Computed properties of IrRhAl6 (C2/m)

This crystal was modelled from IrAl3 (P63/mmc) by replacing 50% of the Ir by Rh in an ordered pattern.

Method
We optimised the atoms and lattice with plane-wave r2SCAN in VASP, keeping the symmetry. For comparison we relaxed it with PBEsol (VASP) and the machine-learned potential PET-MAD-S 1.6.

Computing times, on virtual CPUs of a shared Intel Xeon server
Method | k-points | One run
r2SCAN (VASP) | 7×7×7 | not given
r2SCAN (GPAW) | 7×7×7 | 16 min on 8 CPUs
PBEsol (VASP) | 7×7×7 | not given
PET-MAD-S 1.6 | n/a | under 1 s on 1 CPU
PBEsol+DMFT (w2dynamics) | 8×6×8 | not given
One run is the wall time to compute the 16-atom cell from scratch, at fixed geometry with those k-points, plus any analysis of its bands, orbitals and charges, which differs between methods. DMFT's k-points and times are for primitive cells, which can have fewer atoms, and one run covers its bands and all the iterations of its loop.

The density of states is a broadened average over interpolated bands, and can be 20% or more from the value at the Fermi level itself.

Structure
The crystal is monoclinic (C2/m). Its primitive cell in POSCAR format:
IrRhAl6
1.0
-2.1306 3.6903 0
-6.3902 -3.6894 0.0007
4.2597 -0.0009 7.74
Al Rh Ir
12 2 2
Direct
0.1254 0.1234 0.2508
0.6247 0.6268 0.2494
0.3753 0.3732 0.7506
0.8746 0.8766 0.7492
0.7887 0.1231 0.5774
0.2906 0.6227 0.5813
0.2113 0.8769 0.4226
0.7094 0.3773 0.4187
0.04 0.7066 0.0801
0.5394 0.2061 0.0788
0.96 0.2934 0.9199
0.4606 0.7939 0.9212
0.6245 0.9582 0.249
0.3755 0.0418 0.751
0.1255 0.4587 0.2509
0.8745 0.5413 0.7491

Properties
Formation energy (eV/atom): r2SCAN gives −0.730, PBEsol gives −0.648, PET-MAD-S 1.6 gives −0.728
Volume per atom (Å³): r2SCAN gives 15.21, PBEsol gives 15.19, PET-MAD-S 1.6 gives 15.29
Bulk modulus (GPa): PET-MAD-S 1.6 gives 136
Density of states within 0.4 eV of E_F (states/eV per atom): r2SCAN gives 0.19, PBEsol gives 0.23

It has no band gap in r2SCAN, and the states at the Fermi level are mainly Rh d, Ir d and Al p. Dynamical mean-field theory (PBEsol+DMFT in w2dynamics; U = 4.5 eV and J = 0.67 eV on Rh d) describes the paramagnet at 600 K. Such results depend on U and J. The paramagnet is a Fermi liquid. It has a mass enhancement of 1.0 and no large unscreened d moment.

Stability
At 0 K, PET-MAD-S 1.6 finds no imaginary vibration in a supercell of 32 atoms.